Relaxed structures: Sc2IrO6

One point defect at a time was put into Sc2IrO6: O vacancy (site 1 of 2); Sc-on-Ir antisite; F interstitial. The perfect cell has 36 atoms. Its lattice was held, and the atoms relaxed.

Sc2IrO6 (P42/mnm), relaxed in r2SCAN+rVV10:
{"group": "P4_2/mnm", "cell": {"a": 4.707, "c": 9.4}, "sites": [["Ir", "2a", 0, 0, 0], ["O", "4f", 0.2167, 0.7833, 0.5], ["O", "8j", 0.194, 0.806, 0.1542], ["Sc", "4e", 0, 0, 0.3288]]}

A neutral O vacancy (site 1 of 2) in Sc2IrO6 (P42/mnm), 36-atom cell, relaxed in r2SCAN:
{"group": "Imm2", "cell": {"a": 6.673, "b": 18.846, "c": 6.673}, "sites": [["Ir", "2a", 0, 0, 0.9592], ["Ir", "2b", 0, 0.5, 0.9942], ["Ir", "4d", 0, 0.253, 0.5028], ["O", "2a", 0, 0, 0.686], ["O", "2b", 0, 0.5, 0.2795], ["O", "2b", 0, 0.5, 0.7106], ["O", "4d", 0, 0.1741, 0.3105], ["O", "4d", 0, 0.1769, 0.7062], ["O", "4d", 0, 0.3289, 0.3061], ["O", "4d", 0, 0.3305, 0.6946], ["O", "8e", 0.1908, 0.0756, 0.9994], ["O", "8e", 0.2006, 0.4235, 0.9933], ["O", "8e", 0.216, 0.2496, 0.0043], ["Sc", "4d", 0, 0.0967, 0.5211], ["Sc", "4d", 0, 0.1662, 0.0098], ["Sc", "4d", 0, 0.3368, 0.999], ["Sc", "4d", 0, 0.416, 0.4983]]}

A neutral O vacancy (site 1 of 2) in Sc2IrO6 (P42/mnm), 36-atom cell, relaxed in PBEsol:
{"group": "Imm2", "cell": {"a": 6.667, "b": 18.676, "c": 6.667}, "sites": [["Ir", "2a", 0, 0, 0.9608], ["Ir", "2b", 0, 0.5, 0.9939], ["Ir", "4d", 0, 0.2529, 0.5028], ["O", "2a", 0, 0, 0.6859], ["O", "2b", 0, 0.5, 0.2805], ["O", "2b", 0, 0.5, 0.7089], ["O", "4d", 0, 0.1742, 0.3105], ["O", "4d", 0, 0.1775, 0.7074], ["O", "4d", 0, 0.3284, 0.3049], ["O", "4d", 0, 0.3303, 0.6952], ["O", "8e", 0.1917, 0.0755, 0.9984], ["O", "8e", 0.2017, 0.4238, 0.9935], ["O", "8e", 0.2145, 0.2497, 0.0044], ["Sc", "4d", 0, 0.0968, 0.5227], ["Sc", "4d", 0, 0.1664, 0.0102], ["Sc", "4d", 0, 0.3368, 0.9988], ["Sc", "4d", 0, 0.416, 0.4974]]}

A neutral O vacancy (site 1 of 2) in Sc2IrO6 (P42/mnm), 36-atom cell, relaxed in r2SCAN+rVV10:
{"group": "Imm2", "cell": {"a": 6.656, "b": 18.801, "c": 6.656}, "sites": [["Ir", "2a", 0, 0, 0.9611], ["Ir", "2b", 0, 0.5, 0.9937], ["Ir", "4d", 0, 0.2529, 0.5027], ["O", "2a", 0, 0, 0.687], ["O", "2b", 0, 0.5, 0.2797], ["O", "2b", 0, 0.5, 0.7099], ["O", "4d", 0, 0.1741, 0.3103], ["O", "4d", 0, 0.1768, 0.7063], ["O", "4d", 0, 0.3288, 0.3056], ["O", "4d", 0, 0.3304, 0.6948], ["O", "8e", 0.1912, 0.0757, 0.0004], ["O", "8e", 0.201, 0.4236, 0.9927], ["O", "8e", 0.2155, 0.2497, 0.0042], ["Sc", "4d", 0, 0.0964, 0.5209], ["Sc", "4d", 0, 0.1662, 0.0098], ["Sc", "4d", 0, 0.3367, 0.9989], ["Sc", "4d", 0, 0.416, 0.4979]]}

A neutral Sc-on-Ir antisite in Sc2IrO6 (P42/mnm), 36-atom cell, relaxed in r2SCAN:
{"group": "Immm", "cell": {"a": 6.673, "b": 6.673, "c": 18.846}, "sites": [["Ir", "2c", 0, 0, 0.5], ["Ir", "4j", 0, 0.5, 0.2482], ["O", "4g", 0, 0.3047, 0], ["O", "4h", 0, 0.2786, 0.5], ["O", "8l", 0, 0.3056, 0.323], ["O", "8l", 0, 0.3095, 0.1745], ["O", "8m", 0.1867, 0, 0.4222], ["O", "8m", 0.2023, 0, 0.0856], ["O", "8m", 0.2191, 0, 0.251], ["Sc", "2a", 0, 0, 0], ["Sc", "4i", 0, 0, 0.1622], ["Sc", "4i", 0, 0, 0.3343], ["Sc", "4j", 0, 0.5, 0.0784], ["Sc", "4j", 0, 0.5, 0.4127]]}

A neutral Sc-on-Ir antisite in Sc2IrO6 (P42/mnm), 36-atom cell, relaxed in PBEsol:
{"group": "Immm", "cell": {"a": 6.667, "b": 6.667, "c": 18.676}, "sites": [["Ir", "2c", 0, 0, 0.5], ["Ir", "4j", 0, 0.5, 0.2484], ["O", "4g", 0, 0.3051, 0], ["O", "4h", 0, 0.2808, 0.5], ["O", "8l", 0, 0.3051, 0.3231], ["O", "8l", 0, 0.3085, 0.1746], ["O", "8m", 0.188, 0, 0.4226], ["O", "8m", 0.2023, 0, 0.0856], ["O", "8m", 0.2171, 0, 0.2513], ["Sc", "2a", 0, 0, 0], ["Sc", "4i", 0, 0, 0.1626], ["Sc", "4i", 0, 0, 0.3342], ["Sc", "4j", 0, 0.5, 0.0789], ["Sc", "4j", 0, 0.5, 0.4133]]}

A neutral Sc-on-Ir antisite in Sc2IrO6 (P42/mnm), 36-atom cell, relaxed in r2SCAN+rVV10:
{"group": "Immm", "cell": {"a": 6.656, "b": 6.656, "c": 18.801}, "sites": [["Ir", "2c", 0, 0, 0.5], ["Ir", "4j", 0, 0.5, 0.2483], ["O", "4g", 0, 0.3046, 0], ["O", "4h", 0, 0.2793, 0.5], ["O", "8l", 0, 0.3053, 0.3231], ["O", "8l", 0, 0.3093, 0.1745], ["O", "8m", 0.1872, 0, 0.4222], ["O", "8m", 0.2023, 0, 0.0856], ["O", "8m", 0.2184, 0, 0.2509], ["Sc", "2a", 0, 0, 0], ["Sc", "4i", 0, 0, 0.1624], ["Sc", "4i", 0, 0, 0.3343], ["Sc", "4j", 0, 0.5, 0.0786], ["Sc", "4j", 0, 0.5, 0.4129]]}

A neutral F interstitial in Sc2IrO6 (P42/mnm), 36-atom cell, relaxed in r2SCAN:
{"group": "I-4", "cell": {"a": 6.673, "c": 18.846}, "sites": [["F", "2c", 0, 0.5, 0.25], ["Ir", "8g", 0.2289, 0.2516, 0.8756], ["O", "8g", 0.0182, 0.7372, 0.3736], ["O", "8g", 0.0496, 0.7301, 0.8779], ["O", "8g", 0.05, 0.7545, 0.5488], ["O", "8g", 0.0526, 0.8086, 0.1955], ["O", "8g", 0.0616, 0.7473, 0.7033], ["O", "8g", 0.0637, 0.7642, 0.0464], ["Sc", "8g", 0.2266, 0.7484, 0.2884], ["Sc", "8g", 0.2311, 0.7434, 0.4598]]}

A neutral F interstitial in Sc2IrO6 (P42/mnm), 36-atom cell, relaxed in PBEsol:
{"group": "I-4", "cell": {"a": 6.667, "c": 18.676}, "sites": [["F", "2c", 0, 0.5, 0.25], ["Ir", "8g", 0.2282, 0.2518, 0.8755], ["O", "8g", 0.0197, 0.7372, 0.3737], ["O", "8g", 0.0494, 0.754, 0.5492], ["O", "8g", 0.0517, 0.8096, 0.1955], ["O", "8g", 0.0527, 0.731, 0.8776], ["O", "8g", 0.0605, 0.7462, 0.7029], ["O", "8g", 0.0633, 0.7656, 0.0466], ["Sc", "8g", 0.2265, 0.7476, 0.2887], ["Sc", "8g", 0.2308, 0.7431, 0.4595]]}

A neutral F interstitial in Sc2IrO6 (P42/mnm), 36-atom cell, relaxed in r2SCAN+rVV10:
{"group": "I-4", "cell": {"a": 6.656, "c": 18.801}, "sites": [["F", "2c", 0, 0.5, 0.25], ["Ir", "8g", 0.2279, 0.2515, 0.8755], ["O", "8g", 0.0181, 0.7362, 0.3736], ["O", "8g", 0.0495, 0.7547, 0.5489], ["O", "8g", 0.0509, 0.7294, 0.8777], ["O", "8g", 0.0515, 0.81, 0.1954], ["O", "8g", 0.0616, 0.7473, 0.7034], ["O", "8g", 0.0637, 0.7655, 0.0463], ["Sc", "8g", 0.2258, 0.7487, 0.2884], ["Sc", "8g", 0.23, 0.743, 0.4597]]}
